Relaxed structures: TiNbCo2Cu

The Nb and Ti atoms of TiNbCo2Cu were arranged in different patterns on the sites that they share. All patterns used one cell of 20 atoms with 8 of these sites, and the atoms and the lattice relaxed.

TiNbCo2Cu (P42/mnm), relaxed in PBEsol:
{"group": "P4_2/mnm", "cell": {"a": 6.705, "c": 5.882}, "sites": [["Co", "8j", 0.1338, 0.8662, 0.2408], ["Cu", "4d", 0, 0.5, 0.25], ["Nb", "4f", 0.173, 0.173, 0], ["Ti", "4g", 0.1661, 0.1661, 0.5]]}

TiNbCo2Cu (Cmmm), relaxed in r2SCAN:
{"group": "Cmmm", "cell": {"a": 9.566, "b": 9.646, "c": 2.914}, "sites": [["Co", "4h", 0.1354, 0, 0.5], ["Co", "4j", 0, 0.368, 0.5], ["Cu", "4f", 0.25, 0.25, 0.5], ["Nb", "4i", 0, 0.1704, 0], ["Ti", "4g", 0.1669, 0.5, 0]]}

TiNbCo2Cu (Cmmm), relaxed in PBEsol:
{"group": "Cmmm", "cell": {"a": 9.443, "b": 9.545, "c": 2.933}, "sites": [["Co", "4h", 0.1352, 0, 0.5], ["Co", "4j", 0, 0.3684, 0.5], ["Cu", "4f", 0.25, 0.25, 0.5], ["Nb", "4i", 0, 0.1712, 0], ["Ti", "4g", 0.1678, 0.5, 0]]}

TiNbCo2Cu (Ama2), relaxed in PBEsol:
{"group": "Ama2", "cell": {"a": 5.89, "b": 9.476, "c": 9.457}, "sites": [["Co", "4a", 0, 0, 0.1386], ["Co", "4a", 0, 0, 0.8714], ["Co", "8c", 0.0124, 0.1337, 0.4993], ["Cu", "8c", 0.0003, 0.2509, 0.2528], ["Nb", "4b", 0.25, 0.1723, 0.006], ["Nb", "4b", 0.25, 0.4966, 0.1707], ["Ti", "4b", 0.25, 0.3334, 0.5061], ["Ti", "4b", 0.25, 0.4955, 0.8324]]}
